Relaxed structures: Co2Cu3

In Co2Cu3, every Co atom was replaced by In or Pt. Each began in the structure of Co2Cu3, and the atoms and the lattice relaxed within its symmetry.

Co2Cu3 (R-3m), spin-polarized, relaxed in rVV10 (our DFT code):
{"group": "R-3m", "cell": {"a": 2.539, "c": 31.396}, "sites": [["Co", "6c", 0, 0, 0.1977], ["Cu", "3a", 0, 0, 0], ["Cu", "6c", 0, 0, 0.4012]]}

Co2Cu3 (R-3m), spin-polarized, relaxed in HSE12s (our DFT code):
{"group": "R-3m", "cell": {"a": 2.583, "c": 31.954}, "sites": [["Co", "6c", 0, 0, 0.1995], ["Cu", "3a", 0, 0, 0], ["Cu", "6c", 0, 0, 0.3999]]}

Co2Cu3 (R-3m), spin-polarized, relaxed in HSE06 (our DFT code):
{"group": "R-3m", "cell": {"a": 2.529, "c": 32.24}, "sites": [["Co", "6c", 0, 0, 0.2005], ["Cu", "3a", 0, 0, 0], ["Cu", "6c", 0, 0, 0.3995]]}

In2Cu3 (R-3m), unstable to distortion according to a learned potential, relaxed in PBEsol (VASP):
{"group": "R-3m", "cell": {"a": 2.976, "c": 32.543}, "sites": [["Cu", "3a", 0, 0, 0], ["Cu", "6c", 0, 0, 0.3876], ["In", "6c", 0, 0, 0.2124]]}

In2Cu3 (R-3m), unstable to distortion according to a learned potential, relaxed in rVV10 (our DFT code) (doubtful: it relaxed to a cell whose proportions differ from the given one's by over 8%):
{"group": "R-3m", "cell": {"a": 3.207, "c": 30.776}, "sites": [["Cu", "3a", 0, 0, 0], ["Cu", "6c", 0, 0, 0.3869], ["In", "6c", 0, 0, 0.2123]]}

In2Cu3 (R-3m), unstable to distortion according to a learned potential, relaxed in HSE12s (our DFT code):
{"group": "R-3m", "cell": {"a": 3.058, "c": 32.727}, "sites": [["Cu", "3a", 0, 0, 0], ["Cu", "6c", 0, 0, 0.389], ["In", "6c", 0, 0, 0.211]]}

In2Cu3 (R-3m), unstable to distortion according to a learned potential, relaxed in HSE06 (our DFT code):
{"group": "R-3m", "cell": {"a": 3.058, "c": 32.361}, "sites": [["Cu", "3a", 0, 0, 0], ["Cu", "6c", 0, 0, 0.3887], ["In", "6c", 0, 0, 0.2112]]}

Pt2Cu3 (R-3m), relaxed in r2SCAN (our DFT code):
{"group": "R-3m", "cell": {"a": 2.681, "c": 32.016}, "sites": [["Cu", "3a", 0, 0, 0], ["Cu", "6c", 0, 0, 0.3948], ["Pt", "6c", 0, 0, 0.2052]]}

Pt2Cu3 (R-3m), relaxed in rVV10 (our DFT code):
{"group": "R-3m", "cell": {"a": 2.733, "c": 32.551}, "sites": [["Cu", "3a", 0, 0, 0], ["Cu", "6c", 0, 0, 0.3948], ["Pt", "6c", 0, 0, 0.205]]}

Pt2Cu3 (R-3m), relaxed in HSE12s (our DFT code):
{"group": "R-3m", "cell": {"a": 2.674, "c": 32.734}, "sites": [["Cu", "3a", 0, 0, 0], ["Cu", "6c", 0, 0, 0.3959], ["Pt", "6c", 0, 0, 0.2046]]}

Pt2Cu3 (R-3m), relaxed in HSE06 (our DFT code):
{"group": "R-3m", "cell": {"a": 2.677, "c": 32.574}, "sites": [["Cu", "3a", 0, 0, 0], ["Cu", "6c", 0, 0, 0.3956], ["Pt", "6c", 0, 0, 0.2047]]}

Pt2Cu3 (R-3m), held on the lattice of Co2Cu3, relaxed in r2SCAN (our DFT code):
{"group": "R-3m", "cell": {"a": 2.5, "c": 30.908}, "sites": [["Cu", "3a", 0, 0, 0], ["Cu", "6c", 0, 0, 0.3937], ["Pt", "6c", 0, 0, 0.2054]]}

Pt2Cu3 (R-3m), held on the lattice of Co2Cu3, relaxed in PBEsol (VASP):
{"group": "R-3m", "cell": {"a": 2.485, "c": 30.712}, "sites": [["Cu", "3a", 0, 0, 0], ["Cu", "6c", 0, 0, 0.3939], ["Pt", "6c", 0, 0, 0.2052]]}

Pt2Cu3 (R-3m), held on the lattice of Co2Cu3, relaxed in rVV10 (our DFT code):
{"group": "R-3m", "cell": {"a": 2.539, "c": 31.397}, "sites": [["Cu", "3a", 0, 0, 0], ["Cu", "6c", 0, 0, 0.3938], ["Pt", "6c", 0, 0, 0.2053]]}

Pt2Cu3 (R-3m), held on the lattice of Co2Cu3, relaxed in HSE12s (our DFT code):
{"group": "R-3m", "cell": {"a": 2.545, "c": 32.613}, "sites": [["Cu", "3a", 0, 0, 0], ["Cu", "6c", 0, 0, 0.3948], ["Pt", "6c", 0, 0, 0.2052]]}

Pt2Cu3 (R-3m), held on the lattice of Co2Cu3, relaxed in HSE06 (our DFT code):
{"group": "R-3m", "cell": {"a": 2.529, "c": 32.241}, "sites": [["Cu", "3a", 0, 0, 0], ["Cu", "6c", 0, 0, 0.3945], ["Pt", "6c", 0, 0, 0.2052]]}
